Relaxed structures: Au3Mg

A uniaxial stress strained Au3Mg along [001]. Positive strain is tensile. The atoms and the rest of the lattice relaxed, so that the only stress is the imposed one.

Au3Mg (I4/mmm), relaxed in PBEsol (GPAW):
{"group": "I4/mmm", "cell": {"a": 4.069, "c": 8.266}, "sites": [["Au", "2b", 0, 0, 0.5], ["Au", "4d", 0, 0.5, 0.25], ["Mg", "2a", 0, 0, 0]]}

Au3Mg (I4/mmm), relaxed in OFR2 (VASP):
{"group": "I4/mmm", "cell": {"a": 4.06, "c": 8.219}, "sites": [["Au", "2b", 0, 0, 0.5], ["Au", "4d", 0, 0.5, 0.25], ["Mg", "2a", 0, 0, 0]]}

Au3Mg (I4/mmm), -1% uniaxial strain along [001], relaxed in r2SCAN (our DFT code):
{"group": "I4/mmm", "cell": {"a": 4.114, "c": 8.173}, "sites": [["Au", "2b", 0, 0, 0.5], ["Au", "4d", 0, 0.5, 0.25], ["Mg", "2a", 0, 0, 0]]}

Au3Mg (I4/mmm), -1% uniaxial strain along [001], relaxed in PBEsol (GPAW):
{"group": "I4/mmm", "cell": {"a": 4.088, "c": 8.183}, "sites": [["Au", "2b", 0, 0, 0.5], ["Au", "4d", 0, 0.5, 0.25], ["Mg", "2a", 0, 0, 0]]}

Au3Mg (I4/mmm), -1% uniaxial strain along [001], relaxed in OFR2 (VASP):
{"group": "I4/mmm", "cell": {"a": 4.079, "c": 8.137}, "sites": [["Au", "2b", 0, 0, 0.5], ["Au", "4d", 0, 0.5, 0.25], ["Mg", "2a", 0, 0, 0]]}

Au3Mg (I4/mmm), -1% uniaxial strain along [001], relaxed in HSE06 (our DFT code):
{"group": "I4/mmm", "cell": {"a": 4.126, "c": 8.167}, "sites": [["Au", "2b", 0, 0, 0.5], ["Au", "4d", 0, 0.5, 0.25], ["Mg", "2a", 0, 0, 0]]}

Au3Mg (I4/mmm), +1% uniaxial strain along [001], relaxed in r2SCAN (our DFT code):
{"group": "I4/mmm", "cell": {"a": 4.077, "c": 8.338}, "sites": [["Au", "2b", 0, 0, 0.5], ["Au", "4d", 0, 0.5, 0.25], ["Mg", "2a", 0, 0, 0]]}

Au3Mg (I4/mmm), +1% uniaxial strain along [001], relaxed in PBEsol (GPAW):
{"group": "I4/mmm", "cell": {"a": 4.052, "c": 8.349}, "sites": [["Au", "2b", 0, 0, 0.5], ["Au", "4d", 0, 0.5, 0.25], ["Mg", "2a", 0, 0, 0]]}

Au3Mg (I4/mmm), +1% uniaxial strain along [001], relaxed in OFR2 (VASP):
{"group": "I4/mmm", "cell": {"a": 4.042, "c": 8.301}, "sites": [["Au", "2b", 0, 0, 0.5], ["Au", "4d", 0, 0.5, 0.25], ["Mg", "2a", 0, 0, 0]]}

Au3Mg (I4/mmm), +1% uniaxial strain along [001], relaxed in HSE06 (our DFT code):
{"group": "I4/mmm", "cell": {"a": 4.089, "c": 8.332}, "sites": [["Au", "2b", 0, 0, 0.5], ["Au", "4d", 0, 0.5, 0.25], ["Mg", "2a", 0, 0, 0]]}

Au3Mg (I4/mmm), +2% uniaxial strain along [001], relaxed in r2SCAN (our DFT code):
{"group": "I4/mmm", "cell": {"a": 4.06, "c": 8.421}, "sites": [["Au", "2b", 0, 0, 0.5], ["Au", "4d", 0, 0.5, 0.25], ["Mg", "2a", 0, 0, 0]]}

Au3Mg (I4/mmm), +2% uniaxial strain along [001], relaxed in PBEsol (GPAW):
{"group": "I4/mmm", "cell": {"a": 4.035, "c": 8.431}, "sites": [["Au", "2b", 0, 0, 0.5], ["Au", "4d", 0, 0.5, 0.25], ["Mg", "2a", 0, 0, 0]]}

Au3Mg (I4/mmm), +2% uniaxial strain along [001], relaxed in OFR2 (VASP):
{"group": "I4/mmm", "cell": {"a": 4.025, "c": 8.383}, "sites": [["Au", "2b", 0, 0, 0.5], ["Au", "4d", 0, 0.5, 0.25], ["Mg", "2a", 0, 0, 0]]}

Au3Mg (I4/mmm), +2% uniaxial strain along [001], relaxed in HSE06 (our DFT code):
{"group": "I4/mmm", "cell": {"a": 4.072, "c": 8.415}, "sites": [["Au", "2b", 0, 0, 0.5], ["Au", "4d", 0, 0.5, 0.25], ["Mg", "2a", 0, 0, 0]]}

Au3Mg (I4/mmm), +2% uniaxial strain along [001], other dimensions held, relaxed in r2SCAN (our DFT code):
{"group": "I4/mmm", "cell": {"a": 4.095, "c": 8.421}, "sites": [["Au", "2b", 0, 0, 0.5], ["Au", "4d", 0, 0.5, 0.25], ["Mg", "2a", 0, 0, 0]]}

Au3Mg (I4/mmm), +2% uniaxial strain along [001], other dimensions held, relaxed in PBEsol (GPAW):
{"group": "I4/mmm", "cell": {"a": 4.069, "c": 8.431}, "sites": [["Au", "2b", 0, 0, 0.5], ["Au", "4d", 0, 0.5, 0.25], ["Mg", "2a", 0, 0, 0]]}

Au3Mg (I4/mmm), +2% uniaxial strain along [001], other dimensions held, relaxed in OFR2 (VASP):
{"group": "I4/mmm", "cell": {"a": 4.06, "c": 8.383}, "sites": [["Au", "2b", 0, 0, 0.5], ["Au", "4d", 0, 0.5, 0.25], ["Mg", "2a", 0, 0, 0]]}

Au3Mg (I4/mmm), +2% uniaxial strain along [001], other dimensions held, relaxed in HSE06 (our DFT code):
{"group": "I4/mmm", "cell": {"a": 4.108, "c": 8.415}, "sites": [["Au", "2b", 0, 0, 0.5], ["Au", "4d", 0, 0.5, 0.25], ["Mg", "2a", 0, 0, 0]]}
